Trigonal KCu3S2 from first principles

The starting structure is a calculated one from the Alexandria database (agm002181770).

Method
VASP relaxed the cell in r2SCAN, with PBE PAW potentials (S, K_sv, Cu), a 500 eV cutoff, Gaussian smearing of 0.02 eV. That geometry also served for the hybrid HSE06 (VASP).

Computing times, on virtual CPUs of a shared AMD EPYC server
Method | k-points | One run
r2SCAN (VASP) | 6×6×5 | 4.6 min on 2 CPUs
revTPSS (VASP) | 6×6×5 | 9.6 min on 1 CPU
HSE06 (VASP) | 3×3×3 | 7.4 min on 2 CPUs
DSH (VASP) | 3×3×3 | 10 min on 2 CPUs
One run is the wall time to compute the 6-atom cell from scratch, at fixed geometry with those k-points, plus any analysis of its bands, orbitals and charges, which differs between methods. One run of DSH (VASP) leaves out the run for its permittivity.

The formation energy's elemental references include the S8 molecule. For the thermal conductivity, force constants were fitted to randomly displaced supercells, with k-meshes of their own, for the phonons' Boltzmann equation with three-phonon, four-phonon and isotope scattering. The crystal is perfect, ordered and at its 0 K volume, and conduction and scattering by electrons are left out. With r2SCAN or PBEsol, half of about 90 measured crystals came within a fifth and nine in ten within a factor of 2, not counting the softest and most anharmonic, for which no value is given. Heat that tunnels between modes is added, by Wigner's formula. Where no program gave Born charges under r2SCAN, PBEsol's were used, which in eleven tests changed a value by up to 4%. A learned potential lacks long-range dipole forces, and is typically 10 to 25% from DFT.

Structure
{"space_group": "P-3m1 (No. 164)", "abc_angstrom": [5.175, 5.175, 5.996], "angles": [90, 90, 120], "sites": [["S", "2d", 0.3333, 0.6667, 0.2385], ["K", "1a", 0, 0, 0], ["Cu", "3f", 0, 0.5, 0.5]]}

Properties
Property | Method and value
Band gap (eV) | r2SCAN gives 1.46, HSE06 gives 2.38
Formation energy (eV/atom) | r2SCAN gives −0.609
Volume per atom (Å³) | r2SCAN gives 23.18
Mean lattice thermal conductivity at 300 K (W/(m K)) | r2SCAN gives 1.22

In r2SCAN the gap is indirect; the valence edge is mainly Cu d and S p; the conduction edge is mainly Cu p. Local-orbital LDA in the program SIESTA disagrees on the volume per atom, giving 20.26 Å³. The hybrid DSH in the program VASP disagrees on the band gap, giving 3.39 eV.

Experiment
A sample of this composition has been made, with a cell that fits C2/m (Burschka et al., 1977).

Stability
At 0 K, r2SCAN finds no imaginary vibration at the zone centre.